Relaxed structures from a DFT study of Mn on Zn's site in ZnO (P63mc)

They can include metastable forms and reference structures, such as a clean host or a free molecule. Learned potentials proposed many of the starting structures, and made any amorphous part.

A periodic cell (MnO36Zn35, charge +1, atomic moments summing to 3.8 μB), relaxed in r2SCAN:
72
Lattice="9.7064 0 0 4.8532 8.406 0 0 0 10.4233" pbc="T T T"
Zn 3.301 1.917 0.029
Zn 6.398 1.923 0.035
Zn 6.498 7.472 0.005
Zn 9.706 7.472 0.002
Zn 12.919 7.473 0.007
O 9.699 1.748 1.89
O 3.236 1.861 1.99
O 6.459 1.859 1.994
O 8.106 4.621 1.952
O 11.298 4.622 1.953
O 4.849 4.675 1.965
O 6.481 7.445 1.97
O 12.922 7.446 1.971
O 9.701 7.454 1.974
Zn 1.652 0.889 2.626
Zn 4.845 0.909 2.627
Zn 8.043 0.889 2.633
Zn 3.239 3.739 2.607
Zn 6.458 3.737 2.609
Zn 9.701 3.673 2.602
Zn 4.848 6.538 2.617
Zn 8.095 6.496 2.603
Zn 11.305 6.498 2.604
O 1.62 0.923 4.587
O 4.854 0.917 4.595
O 8.086 0.923 4.593
O 3.243 3.73 4.577
O 6.466 3.729 4.579
O 9.707 3.689 4.565
O 4.854 6.546 4.591
O 8.086 6.518 4.576
O 11.328 6.517 4.577
Zn 9.708 1.832 5.231
Zn 3.243 1.866 5.207
Zn 6.465 1.866 5.211
Zn 8.091 4.647 5.189
Zn 11.325 4.646 5.189
Zn 4.855 4.674 5.205
Zn 9.708 7.448 5.199
Zn 6.481 7.458 5.224
Zn 12.935 7.457 5.225
O 3.234 1.88 7.19
O 6.464 1.879 7.196
O 9.701 1.854 7.219
O 4.85 4.696 7.185
O 8.08 4.67 7.172
O 11.326 4.67 7.172
O 6.475 7.496 7.211
O 9.704 7.469 7.179
O 12.931 7.496 7.213
Zn 9.703 3.751 7.745
Zn 4.847 0.929 7.799
Zn 8.062 0.95 7.817
Zn 1.636 0.951 7.813
Zn 3.242 3.75 7.808
Zn 6.457 3.751 7.809
Zn 8.091 6.536 7.801
Zn 11.314 6.535 7.801
Zn 4.85 6.558 7.814
O 9.711 3.642 9.742
O 4.854 0.929 9.784
O 3.247 3.761 9.788
O 6.46 3.764 9.789
O 8.095 6.532 9.784
O 11.321 6.532 9.787
O 4.853 6.605 9.794
O 1.629 1.02 9.851
O 8.075 1.026 9.864
Mn 9.694 1.827 10.397
Zn 4.853 4.727 10.414
Zn 8.089 4.665 10.404
Zn 11.327 4.664 10.406

A periodic cell (MnO36Zn35, charge +3, net moment 2 μB), relaxed in HSE06:
72
Lattice="9.7064 0 0 4.8532 8.406 0 0 0 10.4233" pbc="T T T"
Zn 3.331 1.931 0.029
Zn 6.393 1.929 0.027
Mn 9.71 1.868 0.006
Zn 7.996 4.722 0.031
Zn 11.429 4.719 0.029
Zn 6.472 7.362 0.031
Zn 12.957 7.369 0.028
Zn 9.715 7.475 0.028
O 9.712 1.868 1.701
O 3.236 1.872 1.963
O 6.479 1.873 1.962
O 4.858 4.67 1.958
O 8.091 4.665 1.963
O 11.331 4.663 1.962
O 6.47 7.473 1.962
O 9.711 7.471 1.987
O 12.952 7.473 1.962
Zn 1.737 0.867 2.649
Zn 4.856 0.927 2.627
Zn 3.255 3.744 2.633
Zn 6.459 3.744 2.633
Zn 4.857 6.52 2.632
Zn 8.1 6.541 2.63
Zn 11.322 6.54 2.628
Zn 7.971 0.864 2.653
Zn 9.71 3.869 2.65
O 1.619 0.938 4.573
O 4.86 0.941 4.587
O 8.099 0.938 4.574
O 3.239 3.736 4.591
O 6.482 3.736 4.591
O 9.712 3.732 4.573
O 4.86 6.545 4.59
O 8.093 6.538 4.589
O 11.335 6.537 4.588
Zn 3.255 1.879 5.214
Zn 6.464 1.88 5.216
Zn 9.712 1.87 5.18
Zn 4.861 4.673 5.204
Zn 8.082 4.68 5.216
Zn 11.345 4.679 5.215
Zn 6.478 7.458 5.215
Zn 9.715 7.475 5.205
Zn 12.95 7.457 5.215
O 3.232 1.863 7.212
O 6.48 1.863 7.214
O 9.709 1.866 7.183
O 4.857 4.669 7.184
O 8.1 4.666 7.215
O 11.32 4.665 7.213
O 6.476 7.479 7.214
O 9.711 7.471 7.185
O 12.945 7.477 7.214
Zn 1.622 0.932 7.675
Zn 8.089 0.931 7.676
Zn 9.71 3.735 7.678
Zn 4.856 0.918 7.79
Zn 3.251 3.741 7.786
Zn 6.462 3.742 7.787
Zn 4.857 6.522 7.786
Zn 8.105 6.544 7.79
Zn 11.315 6.543 7.79
O 4.861 0.931 9.791
O 3.237 3.735 9.777
O 6.485 3.735 9.777
O 4.861 6.547 9.777
O 8.103 6.544 9.789
O 11.327 6.543 9.791
O 1.407 1.07 9.884
O 8.31 1.061 9.884
O 9.719 3.481 9.881
Zn 4.861 4.672 10.414

A periodic cell (MnO36Zn35, charge +2, net moment 3 μB), relaxed in HSE06:
72
Lattice="9.7064 0 0 4.8532 8.406 0 0 0 10.4233" pbc="T T T"
Zn 3.283 1.871 0.008
Zn 6.447 1.905 0.014
Zn 8.012 4.717 0.029
Zn 11.372 4.712 0.019
Zn 6.469 7.378 0.018
Zn 12.975 7.412 0.015
Zn 9.716 7.472 0.018
O 9.727 1.915 1.725
O 3.233 1.866 1.961
O 6.491 1.872 1.963
O 4.845 4.661 1.964
O 8.074 4.68 1.981
O 11.328 4.68 1.97
O 6.463 7.469 1.973
O 9.712 7.478 1.983
O 12.959 7.489 1.965
Zn 1.682 0.893 2.615
Zn 4.861 0.936 2.616
Zn 8.045 0.911 2.621
Zn 3.236 3.736 2.622
Zn 6.455 3.743 2.626
Zn 9.701 3.83 2.615
Zn 4.853 6.516 2.621
Zn 8.095 6.552 2.626
Zn 11.33 6.554 2.621
O 1.61 0.944 4.559
O 4.864 0.945 4.586
O 8.118 0.95 4.566
O 3.23 3.733 4.59
O 6.479 3.736 4.592
O 9.711 3.734 4.561
O 4.858 6.537 4.587
O 8.095 6.545 4.592
O 11.338 6.545 4.589
Zn 3.245 1.871 5.211
Zn 6.479 1.874 5.212
Zn 9.723 1.885 5.217
Zn 4.854 4.667 5.206
Zn 8.088 4.679 5.208
Zn 11.333 4.68 5.213
Zn 6.473 7.468 5.204
Zn 9.716 7.48 5.206
Zn 12.956 7.473 5.208
O 3.23 1.848 7.207
O 6.494 1.855 7.21
O 9.727 1.88 7.218
O 4.847 4.654 7.186
O 8.093 4.665 7.201
O 11.313 4.668 7.21
O 6.47 7.465 7.194
O 9.713 7.47 7.187
O 12.953 7.481 7.205
Zn 8.107 0.931 7.731
Zn 1.63 0.906 7.757
Zn 4.863 0.922 7.797
Zn 3.234 3.727 7.797
Zn 6.464 3.736 7.796
Zn 9.7 3.756 7.767
Zn 4.857 6.513 7.797
Zn 8.1 6.54 7.795
Zn 11.325 6.545 7.797
O 4.877 0.934 9.793
O 3.201 3.708 9.785
O 6.472 3.73 9.782
O 4.855 6.511 9.782
O 8.106 6.545 9.785
O 11.342 6.555 9.792
O 1.49 0.918 9.859
O 8.3 1.024 9.859
O 9.654 3.642 9.894
Mn 9.75 1.895 10.386
Zn 4.835 4.641 10.415

A periodic cell (MnO36Zn35, charge +1, net moment 4 μB), relaxed in HSE06:
72
Lattice="9.7064 0 0 4.8532 8.406 0 0 0 10.4233" pbc="T T T"
Zn 3.254 1.849 0.008
Zn 8.016 4.699 0.024
Zn 11.319 4.692 0.009
Zn 6.463 7.391 0.024
Zn 9.711 7.472 0.007
O 9.805 1.921 1.878
O 3.263 1.866 1.972
O 6.522 1.872 1.951
O 4.85 4.666 1.967
O 8.093 4.677 1.986
O 11.339 4.69 1.972
O 6.482 7.468 1.985
O 9.723 7.479 1.979
O 12.973 7.51 1.95
Zn 1.676 0.917 2.628
Zn 4.893 0.942 2.602
Zn 8.133 0.957 2.601
Zn 3.237 3.733 2.618
Zn 6.467 3.74 2.608
Zn 9.723 3.79 2.627
Zn 4.858 6.528 2.607
Zn 8.109 6.546 2.627
Zn 11.353 6.563 2.603
O 1.63 0.935 4.59
O 4.871 0.941 4.577
O 8.126 0.954 4.566
O 3.233 3.733 4.593
O 6.476 3.742 4.58
O 9.715 3.743 4.589
O 4.863 6.538 4.579
O 8.103 6.544 4.597
O 11.341 6.547 4.577
Zn 3.256 1.867 5.217
Zn 6.489 1.877 5.191
Zn 9.738 1.884 5.222
Zn 4.855 4.67 5.205
Zn 8.09 4.676 5.21
Zn 11.335 4.685 5.218
Zn 6.479 7.466 5.209
Zn 9.724 7.481 5.205
Zn 12.959 7.48 5.192
O 3.22 1.847 7.207
O 6.47 1.866 7.176
O 9.724 1.875 7.215
O 4.832 4.655 7.186
O 8.078 4.664 7.196
O 11.301 4.663 7.208
O 6.464 7.461 7.196
O 9.705 7.469 7.186
O 12.942 7.467 7.176
Zn 8.082 0.927 7.74
Zn 1.618 0.903 7.809
Zn 4.856 0.926 7.803
Zn 3.219 3.723 7.81
Zn 6.452 3.735 7.805
Zn 9.683 3.747 7.809
Zn 4.846 6.519 7.805
Zn 8.091 6.535 7.805
Zn 11.321 6.54 7.803
O 8.189 0.991 9.748
O 4.863 0.932 9.791
O 3.183 3.704 9.795
O 6.447 3.732 9.788
O 4.84 6.516 9.789
O 8.096 6.539 9.793
O 11.329 6.544 9.79
O 1.533 0.895 9.867
O 9.631 3.678 9.865
Zn 6.476 1.874 10.403
Mn 9.738 1.884 10.397
Zn 4.811 4.644 10.416
Zn 12.951 7.47 10.402

A periodic cell (MnO36Zn35, net moment 5 μB), relaxed in HSE06:
72
Lattice="9.7064 0 0 4.8532 8.406 0 0 0 10.4233" pbc="T T T"
O 3.237 1.866 1.977
O 6.477 1.866 1.976
O 9.711 1.867 2.035
O 4.857 4.67 1.973
O 8.094 4.667 1.976
O 11.326 4.667 1.977
O 6.474 7.473 1.976
O 9.71 7.471 1.971
O 12.945 7.473 1.976
Zn 1.628 0.928 2.624
Zn 4.856 0.931 2.6
Zn 8.085 0.928 2.623
Zn 3.239 3.735 2.601
Zn 6.473 3.734 2.601
Zn 9.709 3.742 2.624
Zn 4.856 6.537 2.601
Zn 8.092 6.536 2.599
Zn 11.325 6.537 2.6
O 1.63 0.933 4.601
O 4.86 0.935 4.577
O 8.091 0.933 4.599
O 3.245 3.74 4.578
O 6.475 3.739 4.578
O 9.713 3.743 4.601
O 4.86 6.538 4.578
O 8.097 6.54 4.576
O 11.33 6.541 4.577
Zn 3.249 1.875 5.207
Zn 6.474 1.874 5.207
Zn 9.714 1.87 5.21
Zn 4.861 4.673 5.21
Zn 8.09 4.676 5.207
Zn 11.338 4.676 5.207
Zn 6.479 7.467 5.207
Zn 9.713 7.474 5.207
Zn 12.949 7.468 5.207
O 3.245 1.872 7.182
O 6.469 1.871 7.182
O 9.71 1.867 7.196
O 4.857 4.67 7.188
O 8.086 4.672 7.182
O 11.334 4.672 7.183
O 6.474 7.464 7.181
O 9.709 7.471 7.184
O 12.946 7.464 7.182
Zn 1.631 0.926 7.799
Zn 4.856 0.932 7.815
Zn 8.081 0.927 7.8
Zn 3.239 3.735 7.816
Zn 6.473 3.735 7.816
Zn 9.709 3.746 7.799
Zn 4.856 6.537 7.816
Zn 8.092 6.537 7.815
Zn 11.325 6.537 7.816
O 1.671 0.91 9.772
O 4.861 0.935 9.792
O 8.052 0.91 9.773
O 3.243 3.738 9.797
O 6.479 3.738 9.796
O 9.714 3.79 9.772
O 4.861 6.542 9.796
O 8.098 6.54 9.791
O 11.33 6.541 9.792
Zn 3.254 1.869 10.42
Zn 6.47 1.869 10.419
Mn 9.716 1.87 10.418
Zn 4.862 4.674 10.418
Zn 8.093 4.681 10.419
Zn 11.335 4.682 10.42
Zn 6.486 7.466 10.419
Zn 9.713 7.474 10.414
Zn 12.943 7.467 10.419

A periodic cell (MnO36Zn35, charge +3, net moment 2 μB), relaxed in DD-RSH-CAM:
72
Lattice="9.7064 0 0 4.8532 8.406 0 0 0 10.4233" pbc="T T T"
Zn 3.33 1.934 0.036
Zn 6.392 1.934 0.035
Mn 9.708 1.867 0.003
Zn 7.995 4.718 0.036
Zn 11.43 4.716 0.036
Zn 6.467 7.363 0.036
Zn 12.961 7.367 0.035
Zn 9.713 7.474 0.024
O 9.714 1.868 1.686
O 3.239 1.874 1.968
O 6.475 1.874 1.968
O 4.857 4.669 1.962
O 8.089 4.667 1.968
O 11.334 4.666 1.968
O 6.47 7.47 1.968
O 9.711 7.471 1.988
O 12.952 7.468 1.968
Zn 1.743 0.864 2.644
Zn 4.857 0.924 2.626
Zn 7.968 0.862 2.644
Zn 3.255 3.744 2.635
Zn 6.46 3.744 2.635
Zn 9.711 3.876 2.643
Zn 4.857 6.519 2.634
Zn 8.101 6.542 2.626
Zn 11.32 6.541 2.626
O 1.624 0.935 4.571
O 4.86 0.937 4.586
O 8.096 0.936 4.57
O 3.242 3.738 4.593
O 6.479 3.737 4.592
O 9.712 3.738 4.569
O 4.86 6.541 4.592
O 8.097 6.54 4.586
O 11.332 6.538 4.586
Zn 3.259 1.881 5.211
Zn 6.461 1.881 5.213
Zn 9.713 1.87 5.161
Zn 4.861 4.672 5.216
Zn 8.078 4.682 5.213
Zn 11.348 4.68 5.213
Zn 6.478 7.453 5.212
Zn 9.715 7.475 5.215
Zn 12.949 7.454 5.212
O 3.233 1.863 7.21
O 6.48 1.864 7.211
O 9.71 1.867 7.164
O 4.857 4.669 7.196
O 8.099 4.667 7.212
O 11.321 4.666 7.211
O 6.476 7.478 7.211
O 9.71 7.472 7.197
O 12.946 7.477 7.211
Zn 1.62 0.934 7.656
Zn 8.093 0.933 7.653
Zn 9.71 3.732 7.657
Zn 4.856 0.922 7.794
Zn 3.248 3.74 7.79
Zn 6.466 3.74 7.79
Zn 4.857 6.527 7.79
Zn 8.102 6.543 7.795
Zn 11.318 6.543 7.794
O 4.861 0.935 9.799
O 3.239 3.736 9.784
O 6.482 3.737 9.784
O 4.861 6.544 9.784
O 8.098 6.54 9.797
O 11.33 6.54 9.799
O 1.392 1.078 9.885
O 8.322 1.069 9.882
O 9.719 3.465 9.882
Zn 4.86 4.671 10.415

A periodic cell (MnO36Zn35, charge +2, net moment 3 μB), relaxed in DD-RSH-CAM:
72
Lattice="9.7064 0 0 4.8532 8.406 0 0 0 10.4233" pbc="T T T"
Zn 3.292 1.875 0.015
Zn 6.44 1.921 0.023
Zn 8.009 4.712 0.027
Zn 11.364 4.71 0.017
Zn 6.471 7.38 0.024
Zn 12.975 7.419 0.02
Zn 9.718 7.473 0.015
O 9.736 1.892 1.708
O 3.239 1.864 1.967
O 6.487 1.873 1.97
O 4.843 4.663 1.967
O 8.075 4.673 1.981
O 11.325 4.675 1.969
O 6.468 7.459 1.979
O 9.712 7.475 1.984
O 12.955 7.483 1.969
Zn 1.696 0.881 2.613
Zn 4.863 0.931 2.619
Zn 8.041 0.905 2.612
Zn 3.237 3.735 2.621
Zn 6.454 3.744 2.625
Zn 9.701 3.823 2.608
Zn 4.853 6.518 2.624
Zn 8.099 6.544 2.624
Zn 11.328 6.549 2.619
O 1.614 0.941 4.558
O 4.863 0.942 4.589
O 8.117 0.95 4.561
O 3.231 3.733 4.59
O 6.476 3.737 4.592
O 9.711 3.731 4.556
O 4.857 6.537 4.591
O 8.096 6.543 4.59
O 11.336 6.542 4.588
Zn 3.246 1.871 5.212
Zn 6.478 1.875 5.207
Zn 9.725 1.88 5.209
Zn 4.852 4.667 5.21
Zn 8.086 4.677 5.204
Zn 11.333 4.678 5.21
Zn 6.474 7.466 5.205
Zn 9.715 7.477 5.21
Zn 12.954 7.472 5.206
O 3.232 1.849 7.21
O 6.492 1.86 7.206
O 9.731 1.879 7.217
O 4.844 4.659 7.191
O 8.09 4.667 7.197
O 11.313 4.67 7.21
O 6.471 7.466 7.197
O 9.713 7.471 7.193
O 12.953 7.486 7.205
Zn 8.107 0.938 7.718
Zn 1.633 0.906 7.758
Zn 4.866 0.924 7.799
Zn 3.233 3.728 7.797
Zn 6.462 3.739 7.796
Zn 9.696 3.757 7.752
Zn 4.856 6.518 7.799
Zn 8.099 6.54 7.796
Zn 11.328 6.548 7.798
O 4.882 0.937 9.797
O 3.198 3.711 9.789
O 6.461 3.739 9.784
O 4.854 6.521 9.787
O 8.106 6.543 9.79
O 11.345 6.555 9.795
O 1.5 0.919 9.874
O 8.301 1.052 9.863
O 9.639 3.633 9.882
Mn 9.759 1.894 10.375
Zn 4.828 4.652 10.416

A periodic cell (MnO36Zn35, charge +1, net moment 4 μB), relaxed in DD-RSH-CAM:
72
Lattice="9.7064 0 0 4.8532 8.406 0 0 0 10.4233" pbc="T T T"
Zn 3.257 1.854 0.012
Zn 8.018 4.698 0.025
Zn 11.326 4.693 0.012
Zn 6.462 7.393 0.025
Zn 9.708 7.471 0.006
O 9.799 1.919 1.876
O 3.263 1.866 1.976
O 6.516 1.871 1.955
O 4.852 4.666 1.97
O 8.092 4.677 1.988
O 11.339 4.69 1.975
O 6.481 7.467 1.988
O 9.722 7.478 1.979
O 12.969 7.505 1.955
Zn 1.675 0.917 2.621
Zn 4.889 0.939 2.603
Zn 8.125 0.952 2.6
Zn 3.24 3.735 2.614
Zn 6.468 3.74 2.606
Zn 9.723 3.789 2.622
Zn 4.858 6.529 2.606
Zn 8.108 6.546 2.623
Zn 11.349 6.562 2.603
O 1.628 0.936 4.585
O 4.87 0.941 4.58
O 8.124 0.952 4.567
O 3.234 3.733 4.592
O 6.476 3.741 4.581
O 9.715 3.741 4.586
O 4.862 6.538 4.58
O 8.1 6.542 4.595
O 11.34 6.546 4.58
Zn 3.253 1.868 5.216
Zn 6.487 1.876 5.194
Zn 9.735 1.882 5.221
Zn 4.855 4.67 5.205
Zn 8.09 4.675 5.209
Zn 11.334 4.682 5.216
Zn 6.478 7.468 5.208
Zn 9.721 7.479 5.205
Zn 12.958 7.479 5.194
O 3.224 1.849 7.208
O 6.471 1.865 7.181
O 9.724 1.875 7.215
O 4.835 4.657 7.188
O 8.08 4.665 7.198
O 11.304 4.666 7.209
O 6.465 7.463 7.197
O 9.706 7.469 7.188
O 12.942 7.47 7.181
Zn 8.086 0.93 7.742
Zn 1.62 0.906 7.799
Zn 4.857 0.926 7.802
Zn 3.221 3.725 7.807
Zn 6.455 3.734 7.804
Zn 9.686 3.747 7.799
Zn 4.846 6.521 7.804
Zn 8.091 6.536 7.804
Zn 11.322 6.541 7.802
O 4.862 0.931 9.792
O 8.184 0.988 9.75
O 3.19 3.707 9.795
O 6.449 3.733 9.788
O 4.841 6.517 9.788
O 8.093 6.538 9.792
O 11.328 6.544 9.792
O 1.538 0.892 9.863
O 9.632 3.683 9.863
Zn 6.473 1.876 10.406
Mn 9.742 1.885 10.396
Zn 4.817 4.647 10.417
Zn 12.952 7.467 10.405

A periodic cell (MnO36Zn35, net moment 5 μB), relaxed in DD-RSH-CAM:
72
Lattice="9.7064 0 0 4.8532 8.406 0 0 0 10.4233" pbc="T T T"
O 3.236 1.866 1.978
O 6.478 1.865 1.977
O 9.712 1.868 2.043
O 4.857 4.67 1.973
O 8.095 4.667 1.977
O 11.326 4.667 1.978
O 6.474 7.474 1.976
O 9.71 7.471 1.972
O 12.945 7.474 1.977
Zn 1.628 0.928 2.629
Zn 4.857 0.932 2.599
Zn 8.086 0.929 2.626
Zn 3.24 3.735 2.6
Zn 6.474 3.734 2.6
Zn 9.709 3.743 2.629
Zn 4.856 6.537 2.6
Zn 8.092 6.537 2.598
Zn 11.326 6.537 2.599
O 1.63 0.933 4.605
O 4.86 0.935 4.578
O 8.091 0.933 4.603
O 3.245 3.74 4.579
O 6.475 3.739 4.579
O 9.713 3.743 4.605
O 4.86 6.538 4.579
O 8.097 6.54 4.576
O 11.33 6.54 4.578
Zn 3.249 1.874 5.206
Zn 6.473 1.874 5.206
Zn 9.714 1.87 5.212
Zn 4.861 4.673 5.209
Zn 8.089 4.676 5.206
Zn 11.338 4.676 5.207
Zn 6.479 7.466 5.206
Zn 9.713 7.474 5.204
Zn 12.949 7.468 5.206
O 3.245 1.872 7.182
O 6.469 1.872 7.181
O 9.711 1.867 7.201
O 4.857 4.67 7.189
O 8.085 4.672 7.181
O 11.335 4.672 7.183
O 6.474 7.463 7.181
O 9.71 7.472 7.183
O 12.946 7.463 7.182
Zn 1.634 0.924 7.798
Zn 4.857 0.932 7.814
Zn 8.079 0.925 7.797
Zn 3.24 3.736 7.816
Zn 6.474 3.735 7.816
Zn 9.709 3.75 7.798
Zn 4.857 6.537 7.815
Zn 8.093 6.537 7.813
Zn 11.326 6.538 7.814
O 1.678 0.905 9.772
O 4.861 0.933 9.791
O 8.043 0.905 9.771
O 3.242 3.737 9.799
O 6.479 3.737 9.798
O 9.714 3.799 9.772
O 4.861 6.542 9.798
O 8.099 6.541 9.79
O 11.329 6.541 9.791
Zn 3.257 1.867 10.418
Zn 6.466 1.867 10.417
Mn 9.714 1.87 10.413
Zn 4.862 4.674 10.416
Zn 8.092 4.685 10.417
Zn 11.335 4.686 10.418
Zn 6.489 7.463 10.417
Zn 9.713 7.474 10.412
Zn 12.94 7.464 10.417
